Crystal record: K2SrZn2Se3S (P-1)

This crystal was derived from K2SrZn2S4 (C2/m) by replacing 75% of the S by Se in an ordered pattern, then rearranging the S and Se atoms into a pattern of space group P-1.

HSE06: hybrid DFT (VASP), gave the structure
r2SCAN: meta-GGA DFT (VASP), relaxed for itself
SevenNet-0: machine-learned potential, relaxed for itself

Computing times, on virtual CPUs of a shared Intel Xeon server
Method | k-points | One run
HSE06 (VASP) | 2×2×2 | not given
r2SCAN (VASP) | 3×3×3 | not given
TASK (GPAW) | 3×3×3 | 19 min on 8 CPUs
r2SCANh (VASP) | 2×2×2 | not given
SevenNet-0 | n/a | under 1 s on 1 CPU
One run is the wall time to compute the 18-atom cell from scratch, at fixed geometry with those k-points, plus any analysis of its bands, orbitals and charges, which differs between methods. Semilocal runs correct the energies, forces and stresses of HSE06 (VASP) for a coarse k-mesh, and a single run's time leaves them out.

The formation energy's elemental references include the S8 molecule. The HSE06 k-mesh is coarse, which can put its gap about 0.1 eV off.

data_K2SrZn2Se3S
_symmetry_space_group_name_H-M 'P-1'
_symmetry_Int_Tables_number 2
_cell_length_a 8.037
_cell_length_b 8.323
_cell_length_c 8.381
_cell_angle_alpha 75.61
_cell_angle_beta 69.1
_cell_angle_gamma 90
loop_
_atom_site_label
_atom_site_fract_x
_atom_site_fract_y
_atom_site_fract_z
Se1 0.3271 0.3937 0.4241
Se2 0.6731 0.1052 0.578
S1 0.2675 0.2649 0.9411
Se3 0.7512 0.2369 0.0528
K1 0.051 0.5588 0.7593
K2 0.0505 0.0614 0.7594
Zn1 0.4713 0.3357 0.6587
Zn2 0.5255 0.1634 0.3476
Sr1 0.5 0.5 0
Sr2 0.5 0 0

Band gap (eV): HSE06 gives 2.82, r2SCAN gives 2.34
Formation energy (eV/atom): HSE06 gives −1.338, r2SCAN gives −1.401, SevenNet-0 gives −1.219
Volume per atom (Å³): HSE06 gives 28.05, r2SCAN gives 27.60, SevenNet-0 gives 28.51
Bulk modulus (GPa): SevenNet-0 gives 23

In HSE06 the gap is indirect; the valence edge is mainly Se p and S p; the conduction edge is mainly Se s and Zn s. TASK in the program GPAW disagrees on the band gap, giving 3.68 eV.

At 0 K, SevenNet-0 finds no imaginary vibration at the zone centre.